Relaxed structures: Ti5FeN6

One point defect at a time was put into Ti5FeN6: N vacancy (site 2 of 2); Fe-on-Ti antisite (site 3 of 3). The perfect cell has 36 atoms. Its lattice was held, and the atoms relaxed.

Ti5FeN6 (C2/m), spin-polarized, not the ground state, relaxed in r2SCAN+rVV10:
{"group": "C2/m", "cell": {"a": 5.174, "b": 8.956, "c": 5.175, "beta": 109.51}, "sites": [["Fe", "2a", 0, 0, 0], ["N", "4i", 0.2453, 0.5, 0.2519], ["N", "8j", 0.2458, 0.3306, 0.7454], ["Ti", "2d", 0, 0.5, 0.5], ["Ti", "4g", 0, 0.3347, 0], ["Ti", "4h", 0, 0.1622, 0.5]]}

A neutral N vacancy (site 2 of 2) in Ti5FeN6 (C2/m), 36-atom cell, spin-polarized, not the ground state, relaxed in r2SCAN:
35
Lattice="0.8632 -4.4864 4.8863 0.8632 4.4864 4.8863 -6.9121 0 4.8912" pbc="T T T"
Ti -0.864 1.444 2.445
Ti -0.855 -1.452 2.452
N 0.003 -2.953 3.653
N 0.041 -0.006 3.668
Fe -6.879 -0.004 4.898
Fe -1.742 0.012 4.868
Ti -4.264 1.451 4.934
Ti 0.857 1.497 4.893
Ti -1.719 3.004 4.901
Ti 0.798 -1.486 4.96
N -3.449 -2.959 6.142
N -0.849 -1.51 6.13
N -3.49 -0.008 6.135
N -0.844 1.525 6.143
N -3.445 2.97 6.124
N -6.023 -1.518 6.157
Ti -2.489 -1.439 7.272
Ti -5.225 0.092 7.297
Ti -2.588 1.465 7.337
Ti 0.015 0.029 7.358
N -4.288 -4.466 8.547
N -1.76 -2.948 8.528
N 0.845 -1.521 8.53
N -1.721 -0.009 8.549
N -4.334 1.512 8.541
N -1.746 2.965 8.53
Fe -3.516 -0.101 9.7
Ti -0.89 1.462 9.758
Ti -3.466 2.987 9.774
N -5.165 -2.951 11.012
N -5.202 -0.002 11.001
N -0.027 0.001 11.01
Ti -4.316 -1.453 12.234
Ti -1.749 -0.006 12.212
Ti -4.34 1.411 12.166

A neutral N vacancy (site 2 of 2) in Ti5FeN6 (C2/m), 36-atom cell, spin-polarized, not the ground state, relaxed in PBEsol:
35
Lattice="0.8597 -4.4519 4.8465 0.8597 4.4519 4.8465 -6.8575 0 4.8467" pbc="T T T"
Ti -0.848 -1.438 2.418
Ti -0.864 1.432 2.431
N 0.002 -2.941 3.625
N 0.041 -0.012 3.633
Fe -1.706 0.031 4.829
Ti 0.857 1.473 4.844
Ti 0.788 -1.481 4.917
Fe -6.808 -0.06 4.885
Ti -4.219 1.436 4.889
N -3.425 -2.936 6.087
N -5.972 -1.52 6.107
N -0.841 -1.5 6.067
N -3.464 -0.012 6.075
N -0.836 1.518 6.091
N -3.423 2.94 6.058
Ti -2.464 -1.427 7.191
Ti -5.191 0.098 7.226
Ti 0.018 0.032 7.297
Ti -2.575 1.44 7.285
Ti -2.584 4.427 7.267
N -4.259 -4.43 8.47
N -1.751 -2.925 8.456
N 0.843 -1.509 8.462
N -1.718 -0.018 8.47
N -4.303 1.489 8.464
N -1.731 2.942 8.46
Ti -0.857 -1.477 9.701
Fe -3.393 0.054 9.743
Ti -0.873 1.457 9.672
Ti -3.452 2.965 9.682
N -5.124 -2.935 10.9
N -5.158 -0.013 10.894
N -0.026 0.004 10.913
Ti -4.278 -1.439 12.11
Ti -4.304 1.393 12.058

A neutral N vacancy (site 2 of 2) in Ti5FeN6 (C2/m), 36-atom cell, spin-polarized, not the ground state, relaxed in r2SCAN+rVV10:
35
Lattice="0.8617 -4.4779 4.877 0.8617 4.4779 4.877 -6.8988 0 4.8816" pbc="T T T"
Ti -0.854 -1.449 2.446
Ti -0.862 1.442 2.441
N 0.003 -2.948 3.646
N 0.04 -0.006 3.662
Ti 0.8 -1.483 4.947
Fe -6.867 -0.005 4.89
Fe -1.738 0.012 4.859
Ti -4.259 1.45 4.923
Ti 0.857 1.494 4.883
Ti -1.717 2.997 4.891
N -3.443 -2.956 6.128
N -6.012 -1.515 6.144
N -0.847 -1.507 6.118
N -3.482 -0.008 6.121
N -0.843 1.522 6.13
N -3.439 2.965 6.112
Ti -2.489 -1.437 7.26
Ti 0.014 0.028 7.342
Ti -5.213 0.087 7.285
Ti -2.585 1.461 7.323
N -4.28 -4.458 8.532
N -1.756 -2.943 8.512
N 0.844 -1.517 8.514
N -1.718 -0.009 8.533
N -4.325 1.509 8.526
N -1.742 2.96 8.514
Fe -3.51 -0.102 9.679
Ti -0.886 1.462 9.741
Ti -3.459 2.983 9.756
N -5.155 -2.947 10.99
N -5.19 -0.001 10.98
N -0.026 0.001 10.987
Ti -4.33 1.411 12.146
Ti -4.306 -1.45 12.21
Ti -1.744 -0.005 12.189

A neutral Fe-on-Ti antisite (site 3 of 3) in Ti5FeN6 (C2/m), 36-atom cell, spin-polarized, not the ground state, relaxed in r2SCAN:
36
Lattice="0.8632 -4.4864 4.8863 0.8632 4.4864 4.8863 -6.9121 0 4.8912" pbc="T T T"
Ti -0.815 -1.468 2.42
Ti -0.87 1.459 2.432
N -5.11 -0.038 3.682
N 0.029 0 3.656
Ti -4.347 -1.511 4.941
Fe -1.729 -0.028 4.888
Ti -4.32 1.485 4.892
Ti 0.863 1.485 4.883
N -3.385 -2.953 6.112
N -0.846 -1.523 6.132
N -3.486 0 6.12
N -6.027 1.526 6.139
N -0.854 1.518 6.124
N -3.445 2.966 6.14
N -0.897 4.482 6.128
Ti -2.609 -4.478 7.342
Ti -5.185 -0.011 7.334
Ti 0.015 0.008 7.32
Ti -2.587 1.459 7.344
Ti -2.642 -1.468 7.356
N -1.74 -2.969 8.538
N 0.851 -1.521 8.522
N -1.697 -0.005 8.534
N -4.342 1.526 8.528
N -1.748 2.963 8.531
N -4.316 -1.491 8.559
N 0.791 1.533 8.55
Ti -6.022 -1.511 9.726
Ti -0.865 -1.478 9.774
Ti -0.865 1.488 9.774
Fe -3.469 0.047 9.851
N -5.259 -0.038 10.985
N -5.191 2.995 10.995
Ti -4.321 -1.426 12.22
Fe -4.321 1.415 12.22
Fe -5.174 0.047 14.589

A neutral Fe-on-Ti antisite (site 3 of 3) in Ti5FeN6 (C2/m), 36-atom cell, spin-polarized, not the ground state, relaxed in PBEsol:
36
Lattice="0.8597 -4.4519 4.8465 0.8597 4.4519 4.8465 -6.8575 0 4.8467" pbc="T T T"
Ti -0.829 -1.453 2.411
Ti -0.854 1.443 2.412
N -0.051 -2.929 3.634
N 0.029 -0.001 3.632
N -5.084 -0.02 3.651
Fe -1.713 -0.004 4.847
Ti -1.713 2.966 4.847
N -3.374 -2.929 6.059
N -5.995 -1.491 6.07
N -0.834 -1.513 6.078
N -3.454 -0.001 6.061
N -5.977 1.514 6.086
N -0.84 1.505 6.079
N -3.417 2.948 6.08
N -0.872 4.444 6.073
Ti -2.584 -4.443 7.28
Ti -2.596 -1.453 7.282
Ti -5.141 -0.016 7.27
Ti 0.018 0.009 7.26
Ti -2.571 1.443 7.281
N -1.726 -2.946 8.461
N -4.288 -1.491 8.47
N 0.851 -1.504 8.459
N -1.694 -0.008 8.467
N -4.305 1.514 8.453
N -1.732 2.939 8.461
Fe -5.983 -4.385 9.604
Ti -5.987 -1.52 9.649
Ti -3.435 -2.967 9.689
Ti -5.988 1.485 9.697
Ti -0.853 1.472 9.693
Ti -3.436 2.932 9.737
Fe -3.44 0.067 9.782
N -5.199 -0.02 10.888
Ti -4.282 -1.386 12.116
Fe -4.282 1.348 12.116

A neutral Fe-on-Ti antisite (site 3 of 3) in Ti5FeN6 (C2/m), 36-atom cell, spin-polarized, not the ground state, relaxed in r2SCAN+rVV10:
36
Lattice="0.8617 -4.4779 4.877 0.8617 4.4779 4.877 -6.8988 0 4.8816" pbc="T T T"
Ti -0.818 -1.465 2.418
Ti -0.867 1.455 2.428
N -5.103 -0.036 3.675
N 0.028 0 3.651
Ti -4.335 -1.509 4.929
Fe -1.725 -0.025 4.879
Ti -4.314 1.484 4.881
N -3.382 -2.949 6.1
N -0.845 -1.519 6.119
N -3.478 0 6.106
N -6.016 1.523 6.127
N -0.852 1.514 6.113
N -3.438 2.961 6.127
N -0.893 4.473 6.115
Ti -2.604 -4.469 7.327
Ti -2.633 -1.465 7.339
Ti -5.175 -0.013 7.319
Ti 0.015 0.009 7.307
Ti -2.584 1.455 7.329
N -1.736 -2.964 8.521
N -4.307 -1.487 8.542
N 0.85 -1.517 8.507
N -1.696 -0.005 8.519
N -4.333 1.523 8.512
N 0.793 1.528 8.534
N -1.744 2.958 8.515
Ti -6.014 -1.509 9.709
Ti -0.863 -1.477 9.756
Fe -3.463 0.044 9.829
Ti -6.035 1.484 9.757
Ti -0.863 1.484 9.756
N -5.246 -0.036 10.964
N -5.181 2.99 10.973
Ti -4.313 -1.423 12.196
Fe -4.313 1.414 12.196
Fe -5.162 0.044 14.564
